Sc4SiTe3 (Pm-3m)

Sc4SiTe3 was modelled from Sc4GeTe3 (Cmmm) by rearranging the Ge and Te atoms into a pattern of space group Immm, then replacing Ge by Si.

The geometry is from PBEsol (VASP, 500 eV cutoff) under symmetry constraints. Single-point runs followed with the hybrid HSE06 (VASP). Values from the machine-learned potential MACE-MPA-0 follow a separate relaxation.

Computing times, on virtual CPUs of a shared Intel Xeon server
Method | k-points | One run
PBEsol (VASP) | 6×6×6 | 97 s on 1 CPU
r2SCAN+SOC (VASP) | 6×6×6 | 4.4 min on 6 CPUs
r2SCAN (VASP) | 6×6×6 | 1.7 min on 4 CPUs
HSE06 (VASP) | 6×6×6 | 11 min on 16 CPUs
MACE-MPA-0 | n/a | under 1 s on 1 CPU
One run is the wall time to compute the 8-atom cell from scratch, at fixed geometry with those k-points, plus any analysis of its bands, orbitals and charges, which differs between methods. HSE06 (VASP) takes its exact exchange from every second k-point along each axis.

PBEsol: This metal's phonons change too much with the k-mesh or smearing to give. HSE06 tends to make a metal's bands too wide and its moments too large, so a GGA is often nearer to measurement. The density of states is a broadened average over interpolated bands, and can be 20% or more from the value at the Fermi level itself.

The crystal is cubic (Pm-3m). Its primitive cell in fractional coordinates:
a, b, c = 5.711, 5.711, 5.711 Å; α, β, γ = 90°, 90°, 90°
Sc 0.25 0 0.25
Sc 0.75 0 0.75
Sc 0.25 0.5 0.75
Sc 0.75 0.5 0.25
Si 0.25 0 0.75
Te 0.75 0 0.25
Te 0.25 0.5 0.25
Te 0.75 0.5 0.75

At 0 K, PBEsol finds no imaginary vibration at the zone centre.

Property | Method and value
Formation energy (eV/atom) | PBEsol gives −1.039, MACE-MPA-0 gives −0.998
Volume per atom (Å³) | PBEsol gives 23.28, MACE-MPA-0 gives 24.28
Bulk modulus (GPa) | PBEsol gives 76, MACE-MPA-0 gives 62
Density of states at E_F (states/eV per atom) | PBEsol gives 0.45, HSE06 gives 0.29
Shear modulus (GPa) | PBEsol gives 41, MACE-MPA-0 gives 38

It has no band gap in PBEsol, and the states at the Fermi level are mainly Sc d. It has none in HSE06 either. GAM in the program VASP disagrees on the formation energy, giving −0.410 eV/atom. PBEsol in the program GPAW has no result, as it didn't converge within the allowed steps.